Relaxed structures: Hf4GePN2

Films of Hf4GePN2 with (11-20) faces were cut to different thicknesses. Each has the bulk's composition, and bare surfaces. Indices refer to the conventional cell of the ordered crystal (P-6m2). The in-plane lattice was held at the bulk's, and all atoms relaxed.

Hf4GePN2 (P-6m2), relaxed in PBEsol:
{"group": "P-6m2", "cell": {"a": 3.281, "c": 12.531}, "sites": [["Ge", "1e", "2/3", "1/3", 0], ["Hf", "2g", 0, 0, 0.1645], ["Hf", "2i", "2/3", "1/3", 0.3592], ["N", "2h", "1/3", "2/3", 0.2599], ["P", "1b", 0, 0, 0.5]]}

The (11-20) surface of Hf4GePN2 (P-6m2), 4.9 Å film, relaxed in r2SCAN:
24
Lattice="12.4951 0 0 0 5.7491 0 0 0 16.2799" pbc="T T F"
P 6.248 1.145 6.145
Hf 4.446 2.998 6.529
Hf 8.049 2.998 6.529
Hf 2.294 0.853 6.626
Hf 10.201 0.853 6.626
N 3.303 4.78 6.632
N 9.192 4.78 6.632
Ge 0 2.395 6.731
Ge 0 0.019 8.14
Hf 4.704 0.113 8.14
Hf 7.791 0.113 8.14
N 3.378 2.028 8.14
N 9.117 2.028 8.14
P 6.248 3.806 8.14
Hf 2.007 3.89 8.14
Hf 10.488 3.89 8.14
Ge 0 2.395 9.549
N 3.303 4.78 9.648
N 9.192 4.78 9.648
Hf 2.294 0.853 9.654
Hf 10.201 0.853 9.654
Hf 4.446 2.998 9.751
Hf 8.049 2.998 9.751
P 6.248 1.145 10.135

The (11-20) surface of Hf4GePN2 (P-6m2), 4.9 Å film, relaxed in PBEsol:
24
Lattice="12.5309 0 0 0 5.6834 0 0 0 16.2799" pbc="T T F"
P 6.265 1.124 6.171
Hf 2.293 0.85 6.64
Hf 10.237 0.85 6.64
Hf 4.463 2.962 6.553
Hf 8.068 2.962 6.553
N 3.319 4.737 6.629
N 9.212 4.737 6.629
Ge 0 2.398 6.758
Hf 4.707 0.107 8.14
Hf 7.824 0.107 8.14
N 3.388 1.984 8.14
N 9.143 1.984 8.14
Hf 2.044 3.829 8.14
P 6.265 3.751 8.14
Hf 10.487 3.829 8.14
Ge 0 5.681 8.14
Ge 0 2.398 9.522
Hf 2.293 0.85 9.64
Hf 10.237 0.85 9.64
Hf 4.463 2.962 9.726
Hf 8.068 2.962 9.726
N 3.319 4.737 9.651
N 9.212 4.737 9.651
P 6.265 1.124 10.109

The (11-20) surface of Hf4GePN2 (P-6m2), 6.6 Å film, relaxed in r2SCAN:
32
Lattice="12.4951 0 0 0 5.7491 0 0 0 17.9198" pbc="T T F"
P 6.248 1.168 6.225
Ge 0 2.422 6.367
Hf 2.177 0.845 6.541
Hf 10.318 0.845 6.541
Hf 4.407 2.981 6.577
Hf 8.088 2.981 6.577
N 3.234 4.767 6.658
N 9.261 4.767 6.658
Ge 0 0.105 7.937
Hf 4.548 0.076 8.111
Hf 7.947 0.076 8.111
N 3.22 1.947 8.121
N 9.276 1.947 8.121
Hf 1.923 3.812 8.089
Hf 10.572 3.812 8.089
P 6.248 3.86 8.08
Hf 1.923 0.937 9.831
Hf 10.572 0.937 9.831
P 6.248 0.985 9.84
Hf 4.548 2.95 9.809
Hf 7.947 2.95 9.809
N 3.22 4.821 9.799
N 9.276 4.821 9.799
Ge 0 2.979 9.982
Hf 4.407 0.107 11.343
Hf 8.088 0.107 11.343
N 3.234 1.893 11.262
N 9.261 1.893 11.262
Hf 2.177 3.72 11.378
Hf 10.318 3.72 11.378
Ge 0 5.296 11.553
P 6.248 4.043 11.695

The (11-20) surface of Hf4GePN2 (P-6m2), 6.6 Å film, relaxed in PBEsol:
32
Lattice="12.5309 0 0 0 5.6834 0 0 0 17.9198" pbc="T T F"
P 6.265 1.162 6.316
Ge 0 2.435 6.439
Hf 2.17 0.831 6.571
Hf 10.36 0.831 6.571
Hf 4.416 2.948 6.61
Hf 8.115 2.948 6.61
N 3.244 4.713 6.651
N 9.287 4.713 6.651
Ge 0 0.083 7.964
Hf 4.542 0.072 8.117
Hf 7.989 0.072 8.117
N 3.234 1.919 8.13
N 9.296 1.919 8.13
Hf 1.963 3.769 8.118
P 6.265 3.811 8.093
Hf 10.568 3.769 8.118
Hf 1.963 0.927 9.802
Hf 10.568 0.927 9.802
P 6.265 0.969 9.827
Hf 4.542 2.914 9.803
Hf 7.989 2.914 9.803
N 3.234 4.761 9.79
N 9.296 4.761 9.79
Ge 0 2.925 9.956
Hf 4.416 0.106 11.31
Hf 8.115 0.106 11.31
N 3.244 1.871 11.268
N 9.287 1.871 11.268
Hf 2.17 3.673 11.349
Hf 10.36 3.673 11.349
Ge 0 5.277 11.48
P 6.265 4.003 11.604

The (11-20) surface of Hf4GePN2 (P-6m2), 8.2 Å film, relaxed in r2SCAN:
40
Lattice="12.4951 0 0 0 5.7491 0 0 0 19.5598" pbc="T T F"
P 6.248 1.159 6.166
Hf 4.391 2.961 6.533
Hf 8.104 2.961 6.533
Hf 2.193 0.849 6.6
Hf 10.302 0.849 6.6
N 3.269 4.775 6.643
N 9.226 4.775 6.643
Ge 0 2.433 6.706
Ge 0 0.009 8.006
Hf 4.606 0.062 8.05
Hf 7.889 0.062 8.05
N 3.288 1.959 8.12
N 9.207 1.959 8.12
P 6.248 3.825 8.053
Hf 1.989 3.854 8.126
Hf 10.506 3.854 8.126
Hf 2.089 0.942 9.78
Hf 10.406 0.942 9.78
P 6.248 1.028 9.78
Ge 0 2.814 9.78
Hf 4.486 2.924 9.78
Hf 8.009 2.924 9.78
N 3.279 4.817 9.78
N 9.216 4.817 9.78
N 3.288 1.959 11.44
N 9.207 1.959 11.44
Hf 1.989 3.854 11.434
Hf 10.506 3.854 11.434
Hf 4.606 0.062 11.51
Hf 7.889 0.062 11.51
P 6.248 3.825 11.507
Ge 0 0.009 11.554
Ge 0 2.433 12.854
N 3.269 4.775 12.916
N 9.226 4.775 12.916
Hf 2.193 0.849 12.96
Hf 10.302 0.849 12.96
Hf 4.391 2.961 13.027
Hf 8.104 2.961 13.027
P 6.248 1.159 13.394

The (11-20) surface of Hf4GePN2 (P-6m2), 8.2 Å film, relaxed in PBEsol:
40
Lattice="12.5309 0 0 0 5.6834 0 0 0 19.5598" pbc="T T F"
P 6.265 1.155 6.239
Hf 2.185 0.836 6.637
Hf 10.346 0.836 6.637
Hf 4.408 2.937 6.571
Hf 8.123 2.937 6.571
N 3.273 4.728 6.648
N 9.257 4.728 6.648
Ge 0 2.449 6.747
Ge 0 0 8.044
Hf 4.607 0.058 8.078
Hf 7.923 0.058 8.078
N 3.295 1.926 8.131
N 9.236 1.926 8.131
P 6.265 3.768 8.077
Hf 2.021 3.8 8.152
Hf 10.51 3.8 8.152
Hf 2.116 0.933 9.78
Hf 10.415 0.933 9.78
P 6.265 1.018 9.78
Ge 0 2.764 9.78
Hf 4.491 2.883 9.78
Hf 8.04 2.883 9.78
N 3.299 4.765 9.78
N 9.232 4.765 9.78
N 3.295 1.926 11.429
N 9.236 1.926 11.429
Hf 2.021 3.8 11.408
Hf 10.51 3.8 11.408
Ge 0 0 11.516
Hf 4.607 0.058 11.482
Hf 7.923 0.058 11.482
P 6.265 3.768 11.483
Ge 0 2.449 12.813
Hf 2.185 0.836 12.922
Hf 10.346 0.836 12.922
N 3.273 4.728 12.912
N 9.257 4.728 12.912
Hf 4.408 2.937 12.989
Hf 8.123 2.937 12.989
P 6.265 1.155 13.321
